Relaxed structures: RhPtAl2

In RhPtAl2, every Rh atom was replaced by Ni or Ru. Each began in the structure of RhPtAl2, and the atoms and the lattice relaxed within its symmetry.

RhPtAl2 (P4/mmm), relaxed in LDA (GPAW):
{"group": "P4/mmm", "cell": {"a": 4.014, "c": 3.348}, "sites": [["Al", "2e", 0, 0.5, 0.5], ["Pt", "1c", 0.5, 0.5, 0], ["Rh", "1a", 0, 0, 0]]}

RhPtAl2 (P4/mmm), relaxed in vdW-DF2 (VASP):
{"group": "P4/mmm", "cell": {"a": 4.165, "c": 3.461}, "sites": [["Al", "2e", 0, 0.5, 0.5], ["Pt", "1c", 0.5, 0.5, 0], ["Rh", "1a", 0, 0, 0]]}

RhPtAl2 (P4/mmm), relaxed in LAK (VASP):
{"group": "P4/mmm", "cell": {"a": 4.072, "c": 3.395}, "sites": [["Al", "2e", 0, 0.5, 0.5], ["Pt", "1c", 0.5, 0.5, 0], ["Rh", "1a", 0, 0, 0]]}

RhPtAl2 (P4/mmm), relaxed in vdW-DF (SIESTA):
{"group": "P4/mmm", "cell": {"a": 4.14, "c": 3.441}, "sites": [["Al", "2e", 0, 0.5, 0.5], ["Pt", "1c", 0.5, 0.5, 0], ["Rh", "1a", 0, 0, 0]]}

NiPtAl2 (P4/mmm), relaxed in r2SCAN (VASP):
{"group": "P4/mmm", "cell": {"a": 4.057, "c": 3.203}, "sites": [["Al", "2e", 0, 0.5, 0.5], ["Ni", "1a", 0, 0, 0], ["Pt", "1c", 0.5, 0.5, 0]]}

NiPtAl2 (P4/mmm), relaxed in LDA (GPAW):
{"group": "P4/mmm", "cell": {"a": 4.025, "c": 3.172}, "sites": [["Al", "2e", 0, 0.5, 0.5], ["Ni", "1a", 0, 0, 0], ["Pt", "1c", 0.5, 0.5, 0]]}

NiPtAl2 (P4/mmm), relaxed in vdW-DF2 (VASP):
{"group": "P4/mmm", "cell": {"a": 4.183, "c": 3.282}, "sites": [["Al", "2e", 0, 0.5, 0.5], ["Ni", "1a", 0, 0, 0], ["Pt", "1c", 0.5, 0.5, 0]]}

NiPtAl2 (P4/mmm), relaxed in vdW-DF (SIESTA):
{"group": "P4/mmm", "cell": {"a": 4.16, "c": 3.267}, "sites": [["Al", "2e", 0, 0.5, 0.5], ["Ni", "1a", 0, 0, 0], ["Pt", "1c", 0.5, 0.5, 0]]}

RuPtAl2 (P4/mmm), relaxed in LDA (GPAW):
{"group": "P4/mmm", "cell": {"a": 4.141, "c": 3.096}, "sites": [["Al", "2e", 0, 0.5, 0.5], ["Pt", "1c", 0.5, 0.5, 0], ["Ru", "1a", 0, 0, 0]]}

RuPtAl2 (P4/mmm), relaxed in vdW-DF2 (VASP):
{"group": "P4/mmm", "cell": {"a": 4.288, "c": 3.209}, "sites": [["Al", "2e", 0, 0.5, 0.5], ["Pt", "1c", 0.5, 0.5, 0], ["Ru", "1a", 0, 0, 0]]}

RuPtAl2 (P4/mmm), relaxed in LAK (VASP):
{"group": "P4/mmm", "cell": {"a": 4.201, "c": 3.139}, "sites": [["Al", "2e", 0, 0.5, 0.5], ["Pt", "1c", 0.5, 0.5, 0], ["Ru", "1a", 0, 0, 0]]}

RuPtAl2 (P4/mmm), relaxed in vdW-DF (SIESTA):
{"group": "P4/mmm", "cell": {"a": 4.265, "c": 3.193}, "sites": [["Al", "2e", 0, 0.5, 0.5], ["Pt", "1c", 0.5, 0.5, 0], ["Ru", "1a", 0, 0, 0]]}

NiPtAl2 (P4/mmm), held on the lattice of RhPtAl2, spin-polarized, relaxed in r2SCAN (VASP):
{"group": "P4/mmm", "cell": {"a": 4.051, "c": 3.362}, "sites": [["Al", "2e", 0, 0.5, 0.5], ["Ni", "1a", 0, 0, 0], ["Pt", "1c", 0.5, 0.5, 0]]}

NiPtAl2 (P4/mmm), held on the lattice of RhPtAl2, spin-polarized, relaxed in PBEsol (VASP):
{"group": "P4/mmm", "cell": {"a": 4.038, "c": 3.365}, "sites": [["Al", "2e", 0, 0.5, 0.5], ["Ni", "1a", 0, 0, 0], ["Pt", "1c", 0.5, 0.5, 0]]}

NiPtAl2 (P4/mmm), held on the lattice of RhPtAl2, spin-polarized, relaxed in LDA (GPAW):
{"group": "P4/mmm", "cell": {"a": 4.014, "c": 3.348}, "sites": [["Al", "2e", 0, 0.5, 0.5], ["Ni", "1a", 0, 0, 0], ["Pt", "1c", 0.5, 0.5, 0]]}

NiPtAl2 (P4/mmm), held on the lattice of RhPtAl2, spin-polarized, relaxed in vdW-DF2 (VASP):
{"group": "P4/mmm", "cell": {"a": 4.165, "c": 3.461}, "sites": [["Al", "2e", 0, 0.5, 0.5], ["Ni", "1a", 0, 0, 0], ["Pt", "1c", 0.5, 0.5, 0]]}

NiPtAl2 (P4/mmm), held on the lattice of RhPtAl2, spin-polarized, relaxed in vdW-DF (SIESTA):
{"group": "P4/mmm", "cell": {"a": 4.14, "c": 3.441}, "sites": [["Al", "2e", 0, 0.5, 0.5], ["Ni", "1a", 0, 0, 0], ["Pt", "1c", 0.5, 0.5, 0]]}
